Relaxed structures: Fe4S3Te

Biaxial strain was applied to Fe4S3Te in the (001) plane. Positive strain is tensile. The atoms and the rest of the lattice relaxed, so that the only stress is the imposed one.

Fe4S3Te (P4mm), +1% biaxial strain in the (001) plane, spin-polarized, relaxed in PBE+D3(BJ) (VASP):
{"group": "P4mm", "cell": {"a": 3.651, "c": 10.069}, "sites": [["Fe", "2c", 0, 0.5, 0.0119], ["Fe", "2c", 0, 0.5, 0.4746], ["S", "1a", 0, 0, 0.364], ["S", "1a", 0, 0, 0.8949], ["S", "1b", 0.5, 0.5, 0.1279], ["Te", "1b", 0.5, 0.5, 0.6401]]}

Fe4S3Te (P4mm), +2% biaxial strain in the (001) plane, relaxed in PBE+D3(BJ) (VASP) (doubtful):
{"group": "P4mm", "cell": {"a": 3.687, "c": 9.958}, "sites": [["Fe", "2c", 0, 0.5, 0.0125], ["Fe", "2c", 0, 0.5, 0.4737], ["S", "1a", 0, 0, 0.3644], ["S", "1a", 0, 0, 0.8958], ["S", "1b", 0.5, 0.5, 0.128], ["Te", "1b", 0.5, 0.5, 0.6393]]}

Fe4S3Te (P4mm), +3% biaxial strain in the (001) plane, relaxed in PBE+D3(BJ) (VASP) (doubtful):
{"group": "P4mm", "cell": {"a": 3.723, "c": 9.844}, "sites": [["Fe", "2c", 0, 0.5, 0.013], ["Fe", "2c", 0, 0.5, 0.4729], ["S", "1a", 0, 0, 0.3647], ["S", "1a", 0, 0, 0.8967], ["S", "1b", 0.5, 0.5, 0.1281], ["Te", "1b", 0.5, 0.5, 0.6387]]}

Fe4S3Te (P4mm), +3% biaxial strain in the (001) plane, other dimensions held, relaxed in PBE+D3(BJ) (VASP) (doubtful):
{"group": "P4mm", "cell": {"a": 3.723, "c": 10.172}, "sites": [["Fe", "2c", 0, 0.5, 0.0124], ["Fe", "2c", 0, 0.5, 0.4739], ["S", "1a", 0, 0, 0.3686], ["S", "1a", 0, 0, 0.8993], ["S", "1b", 0.5, 0.5, 0.1245], ["Te", "1b", 0.5, 0.5, 0.6351]]}
